PtNiGa2 (P4/mmm)

The starting structure is that of NiAl (Pm-3m), with half of the Ni replaced by Pt and Al replaced by Ga in one ordered arrangement. Relaxed with PBEsol (VASP) in place of PBEsol (GPAW), this cell has proportions that differ by 2%, so its geometry is uncertain.

How was it computed?
Structure relaxed by PBEsol in the program GPAW. Relaxed separately: the machine-learned potential PET-OMat-S.

Computing times, on virtual CPUs of a shared server
Method | k-points | One run
PBEsol (GPAW) | 12×12×6 | 1.9 min on 2 CPUs
r2SCAN (VASP) | 12×12×6 | not given
PET-OMat-S | n/a | under 1 s on 1 CPU
One run is the wall time to compute the 4-atom cell from scratch, at fixed geometry with those k-points, plus any analysis of its bands, orbitals and charges, which differs between methods.

The density of states is a broadened average over interpolated bands, and can be 20% or more from the value at the Fermi level itself. The properties listed below are for a state with no moment on Ni. The Fermi velocity is from interpolated bands, which at times puts it 10 to 20% too low.

What does the calculation predict?
Property | PBEsol | PET-OMat-S
Formation energy (eV/atom) | −0.461 | −0.402
Volume per atom (Å³) | 13.37 | 13.87
Density of states at E_F (states/eV per atom) | 0.46 | n/a
Highest phonon at Γ (cm⁻¹) | 227 | 212
Mean Fermi velocity (10⁵ m/s) | 6.4 | n/a

It has no band gap in PBEsol, and the states at the Fermi level are mainly Ni d and Pt d.

What is known of its stability?
At 0 K, PBEsol finds almost no stiffness against one strain, though AM05 in the program VASP finds no imaginary vibration at the zone centre.

Where are the atoms?
The crystal is tetragonal (P4/mmm). Its primitive cell in extended XYZ format, in Å:
4
Lattice="3.0005 0 0 0 3.0005 0 0 0 5.9416" pbc="T T T"
Ni 0 0 2.971
Ga 1.5 1.5 1.611
Ga 1.5 1.5 4.33
Pt 0 0 0